Relaxed structures: AgCl

Shear strain was applied to AgCl between [110] and [001]. The strain is the decrease of the right angle between them, in hundredths of a radian. Only the atoms relaxed in the strained cells.

AgCl (Fm-3m), +1.12% shear strain between [110] and [001], relaxed in PBE (Quantum ESPRESSO):
{"group": "C2/m", "cell": {"a": 6.835, "b": 3.967, "c": 3.967, "beta": 124.84}, "sites": [["Ag", "2a", 0, 0, 0], ["Cl", "2d", 0, 0.5, 0.5]]}

AgCl (Fm-3m), +2.25% shear strain between [110] and [001], relaxed in PBE (Quantum ESPRESSO):
{"group": "C2/m", "cell": {"a": 6.798, "b": 3.967, "c": 3.967, "beta": 124.4}, "sites": [["Ag", "2a", 0, 0, 0], ["Cl", "2d", 0, 0.5, 0.5]]}

AgCl (Fm-3m), +3.38% shear strain between [110] and [001], relaxed in PBE (Quantum ESPRESSO):
{"group": "C2/m", "cell": {"a": 6.762, "b": 3.967, "c": 3.968, "beta": 123.97}, "sites": [["Ag", "2a", 0, 0, 0], ["Cl", "2d", 0, 0.5, 0.5]]}
